Relaxed structures: Hf3FeCo2

One point defect at a time was put into Hf3FeCo2: Hf-on-Fe antisite; Hf-on-Co antisite (site 2 of 3); Co vacancy (site 3 of 3). The perfect cell has 36 atoms. Its lattice was held, and the atoms relaxed.

A neutral Hf-on-Fe antisite in Hf3FeCo2 (P-3m1), 36-atom cell, spin-polarized, relaxed in r2SCAN:
{"group": "P31m", "cell": {"a": 7.738, "c": 10.948}, "sites": [["Co", "1a", 0, 0, 0.3337], ["Co", "2b", "1/3", "2/3", 0.3344], ["Co", "3c", 0, 0.328, 0.0002], ["Co", "3c", 0, 0.336, 0.4978], ["Co", "3c", 0, 0.6716, 0.6652], ["Fe", "2b", "1/3", "2/3", 0.8329], ["Fe", "3c", 0, 0.6634, 0.1691], ["Hf", "1a", 0, 0, 0.0938], ["Hf", "1a", 0, 0, 0.5751], ["Hf", "1a", 0, 0, 0.8342], ["Hf", "2b", "1/3", "2/3", 0.0863], ["Hf", "2b", "1/3", "2/3", 0.582], ["Hf", "3c", 0, 0.3349, 0.249], ["Hf", "3c", 0, 0.346, 0.7471], ["Hf", "3c", 0, 0.6539, 0.9219], ["Hf", "3c", 0, 0.6655, 0.4138]]}

A neutral Hf-on-Fe antisite in Hf3FeCo2 (P-3m1), 36-atom cell, spin-polarized, relaxed in PBEsol:
{"group": "P31m", "cell": {"a": 7.628, "c": 10.785}, "sites": [["Co", "1a", 0, 0, 0.3326], ["Co", "2b", "1/3", "2/3", 0.3333], ["Co", "3c", 0, 0.3315, 0.0024], ["Co", "3c", 0, 0.3367, 0.4978], ["Co", "3c", 0, 0.6685, 0.6643], ["Fe", "2b", "1/3", "2/3", 0.8332], ["Fe", "3c", 0, 0.664, 0.1691], ["Hf", "1a", 0, 0, 0.0925], ["Hf", "1a", 0, 0, 0.575], ["Hf", "1a", 0, 0, 0.8331], ["Hf", "2b", "1/3", "2/3", 0.0857], ["Hf", "2b", "1/3", "2/3", 0.582], ["Hf", "3c", 0, 0.3347, 0.2496], ["Hf", "3c", 0, 0.3445, 0.747], ["Hf", "3c", 0, 0.656, 0.9211], ["Hf", "3c", 0, 0.6662, 0.4148]]}

A neutral Hf-on-Co antisite (site 2 of 3) in Hf3FeCo2 (P-3m1), 36-atom cell, spin-polarized, relaxed in r2SCAN:
{"group": "P-31m", "cell": {"a": 7.738, "c": 10.948}, "sites": [["Co", "1a", 0, 0, 0], ["Co", "2c", "1/3", "2/3", 0], ["Co", "2d", "1/3", "2/3", 0.5], ["Co", "6k", 0, 0.3287, 0.6659], ["Fe", "6k", 0, 0.3369, 0.1647], ["Hf", "1b", 0, 0, 0.5], ["Hf", "2e", 0, 0, 0.2399], ["Hf", "4h", "1/3", "2/3", 0.2452], ["Hf", "6k", 0, 0.3343, 0.9178], ["Hf", "6k", 0, 0.3447, 0.4102]]}

A neutral Hf-on-Co antisite (site 2 of 3) in Hf3FeCo2 (P-3m1), 36-atom cell, spin-polarized, relaxed in PBEsol:
{"group": "P-31m", "cell": {"a": 7.628, "c": 10.785}, "sites": [["Co", "1a", 0, 0, 0], ["Co", "2c", "1/3", "2/3", 0], ["Co", "2d", "1/3", "2/3", 0.5], ["Co", "6k", 0, 0.331, 0.6702], ["Fe", "6k", 0, 0.3361, 0.1642], ["Hf", "1b", 0, 0, 0.5], ["Hf", "2e", 0, 0, 0.2405], ["Hf", "4h", "1/3", "2/3", 0.2465], ["Hf", "6k", 0, 0.3344, 0.9176], ["Hf", "6k", 0, 0.3437, 0.4116]]}

A neutral Co vacancy (site 3 of 3) in Hf3FeCo2 (P-3m1), 36-atom cell, spin-polarized, relaxed in r2SCAN:
{"group": "P31m", "cell": {"a": 7.738, "c": 10.948}, "sites": [["Co", "2b", "1/3", "2/3", 0.3344], ["Co", "3c", 0, 0.3334, 0.0011], ["Co", "3c", 0, 0.3378, 0.5003], ["Co", "3c", 0, 0.6662, 0.6647], ["Fe", "1a", 0, 0, 0.8335], ["Fe", "2b", "1/3", "2/3", 0.8329], ["Fe", "3c", 0, 0.6623, 0.1667], ["Hf", "1a", 0, 0, 0.0884], ["Hf", "1a", 0, 0, 0.5821], ["Hf", "2b", "1/3", "2/3", 0.0839], ["Hf", "2b", "1/3", "2/3", 0.5838], ["Hf", "3c", 0, 0.3297, 0.2497], ["Hf", "3c", 0, 0.3329, 0.7518], ["Hf", "3c", 0, 0.6672, 0.9173], ["Hf", "3c", 0, 0.6724, 0.4126]]}

A neutral Co vacancy (site 3 of 3) in Hf3FeCo2 (P-3m1), 36-atom cell, spin-polarized, relaxed in PBEsol:
{"group": "P31m", "cell": {"a": 7.628, "c": 10.785}, "sites": [["Co", "2b", "1/3", "2/3", 0.3335], ["Co", "3c", 0, 0.3333, 0.0009], ["Co", "3c", 0, 0.3396, 0.5], ["Co", "3c", 0, 0.6659, 0.6659], ["Fe", "1a", 0, 0, 0.8329], ["Fe", "2b", "1/3", "2/3", 0.8333], ["Fe", "3c", 0, 0.6619, 0.1664], ["Hf", "1a", 0, 0, 0.0889], ["Hf", "1a", 0, 0, 0.5819], ["Hf", "2b", "1/3", "2/3", 0.0841], ["Hf", "2b", "1/3", "2/3", 0.5832], ["Hf", "3c", 0, 0.3294, 0.2502], ["Hf", "3c", 0, 0.3329, 0.7511], ["Hf", "3c", 0, 0.6675, 0.9172], ["Hf", "3c", 0, 0.6722, 0.4131]]}
